Relaxed structures: Pd2Ni12Ge7

One point defect at a time was put into Pd2Ni12Ge7: Ge vacancy (site 1 of 3); Ni-on-Ge antisite (site 1 of 3). The perfect cell has 42 atoms. Its lattice was held, and the atoms relaxed.

Pd2Ni12Ge7 (P-6), relaxed in r2SCAN+rVV10:
{"group": "P-6", "cell": {"a": 10.022, "c": 2.918}, "sites": [["Ge", "1e", "2/3", "1/3", 0], ["Ge", "3j", 0.0875, 0.4641, 0], ["Ge", "3k", 0.2455, 0.2029, 0.5], ["Ni", "3j", 0.1178, 0.7087, 0], ["Ni", "3j", 0.4081, 0.1648, 0], ["Ni", "3k", 0.0481, 0.2592, 0.5], ["Ni", "3k", 0.5147, 0.4147, 0.5], ["Pd", "1a", 0, 0, 0], ["Pd", "1d", "1/3", "2/3", 0.5]]}

A neutral Ge vacancy (site 1 of 3) in Pd2Ni12Ge7 (P-6), 42-atom cell, relaxed in r2SCAN:
{"group": "P-6", "cell": {"a": 10.015, "c": 5.917}, "sites": [["Ge", "1f", "2/3", "1/3", 0.5], ["Ge", "3j", 0.0781, 0.4607, 0], ["Ge", "3k", 0.089, 0.4635, 0.5], ["Ge", "6l", 0.2483, 0.2048, 0.2431], ["Ni", "3j", 0.1193, 0.7096, 0], ["Ni", "3j", 0.4341, 0.1892, 0], ["Ni", "3k", 0.1171, 0.7111, 0.5], ["Ni", "3k", 0.4047, 0.1665, 0.5], ["Ni", "6l", 0.0455, 0.2596, 0.243], ["Ni", "6l", 0.5179, 0.4194, 0.2597], ["Pd", "1a", 0, 0, 0], ["Pd", "1b", 0, 0, 0.5], ["Pd", "2h", "1/3", "2/3", 0.249]]}

A neutral Ge vacancy (site 1 of 3) in Pd2Ni12Ge7 (P-6), 42-atom cell, relaxed in PBEsol:
{"group": "P-6", "cell": {"a": 10.072, "c": 5.761}, "sites": [["Ge", "1f", "2/3", "1/3", 0.5], ["Ge", "3j", 0.0805, 0.6184, 0], ["Ge", "3k", 0.0897, 0.6245, 0.5], ["Ge", "6l", 0.2473, 0.0442, 0.2448], ["Ni", "3j", 0.1203, 0.4108, 0], ["Ni", "3j", 0.4339, 0.2493, 0], ["Ni", "3k", 0.1198, 0.4085, 0.5], ["Ni", "3k", 0.4076, 0.2435, 0.5], ["Ni", "6l", 0.046, 0.7884, 0.2439], ["Ni", "6l", 0.5142, 0.0984, 0.2583], ["Pd", "1a", 0, 0, 0], ["Pd", "1b", 0, 0, 0.5], ["Pd", "2h", "1/3", "2/3", 0.2488]]}

A neutral Ge vacancy (site 1 of 3) in Pd2Ni12Ge7 (P-6), 42-atom cell, relaxed in r2SCAN+rVV10:
{"group": "P-6", "cell": {"a": 10.022, "c": 5.835}, "sites": [["Ge", "1f", "2/3", "1/3", 0.5], ["Ge", "3j", 0.0792, 0.4612, 0], ["Ge", "3k", 0.0891, 0.464, 0.5], ["Ge", "6l", 0.2479, 0.2042, 0.2436], ["Ni", "3j", 0.1197, 0.7094, 0], ["Ni", "3j", 0.4344, 0.1878, 0], ["Ni", "3k", 0.118, 0.711, 0.5], ["Ni", "3k", 0.4059, 0.1659, 0.5], ["Ni", "6l", 0.0456, 0.2588, 0.2433], ["Ni", "6l", 0.5169, 0.4181, 0.2586], ["Pd", "1a", 0, 0, 0], ["Pd", "1b", 0, 0, 0.5], ["Pd", "2h", "1/3", "2/3", 0.2491]]}

A neutral Ni-on-Ge antisite (site 1 of 3) in Pd2Ni12Ge7 (P-6), 42-atom cell, spin-polarized, relaxed in r2SCAN:
{"group": "P-6", "cell": {"a": 10.015, "c": 5.917}, "sites": [["Ge", "1f", "2/3", "1/3", 0.5], ["Ge", "3j", 0.0857, 0.4631, 0], ["Ge", "3k", 0.0867, 0.4643, 0.5], ["Ge", "6l", 0.2451, 0.2038, 0.2504], ["Ni", "1e", "2/3", "1/3", 0], ["Ni", "3j", 0.1174, 0.7091, 0], ["Ni", "3j", 0.4047, 0.167, 0], ["Ni", "3k", 0.1174, 0.7087, 0.5], ["Ni", "3k", 0.4069, 0.1664, 0.5], ["Ni", "6l", 0.0475, 0.2606, 0.2513], ["Ni", "6l", 0.5173, 0.4152, 0.2466], ["Pd", "1a", 0, 0, 0], ["Pd", "1b", 0, 0, 0.5], ["Pd", "2h", "1/3", "2/3", 0.2494]]}

A neutral Ni-on-Ge antisite (site 1 of 3) in Pd2Ni12Ge7 (P-6), 42-atom cell, spin-polarized, relaxed in PBEsol:
{"group": "P-6", "cell": {"a": 10.072, "c": 5.761}, "sites": [["Ge", "1f", "2/3", "1/3", 0.5], ["Ge", "3j", 0.0868, 0.6226, 0], ["Ge", "3k", 0.0876, 0.6219, 0.5], ["Ge", "6l", 0.2452, 0.0433, 0.2503], ["Ni", "1e", "2/3", "1/3", 0], ["Ni", "3j", 0.1191, 0.41, 0], ["Ni", "3j", 0.4074, 0.2435, 0], ["Ni", "3k", 0.1192, 0.41, 0.5], ["Ni", "3k", 0.4091, 0.2457, 0.5], ["Ni", "6l", 0.0489, 0.7905, 0.2514], ["Ni", "6l", 0.5136, 0.1014, 0.2466], ["Pd", "1a", 0, 0, 0], ["Pd", "1b", 0, 0, 0.5], ["Pd", "2h", "1/3", "2/3", 0.2495]]}

A neutral Ni-on-Ge antisite (site 1 of 3) in Pd2Ni12Ge7 (P-6), 42-atom cell, spin-polarized, relaxed in r2SCAN+rVV10:
{"group": "P-6", "cell": {"a": 10.022, "c": 5.835}, "sites": [["Ge", "1f", "2/3", "1/3", 0.5], ["Ge", "3j", 0.0861, 0.4635, 0], ["Ge", "3k", 0.087, 0.4647, 0.5], ["Ge", "6l", 0.2451, 0.2031, 0.2504], ["Ni", "1e", "2/3", "1/3", 0], ["Ni", "3j", 0.118, 0.7091, 0], ["Ni", "3j", 0.4059, 0.1659, 0], ["Ni", "3k", 0.1181, 0.7088, 0.5], ["Ni", "3k", 0.4079, 0.1654, 0.5], ["Ni", "6l", 0.0479, 0.2597, 0.2513], ["Ni", "6l", 0.516, 0.414, 0.2466], ["Pd", "1a", 0, 0, 0], ["Pd", "1b", 0, 0, 0.5], ["Pd", "2h", "1/3", "2/3", 0.2495]]}
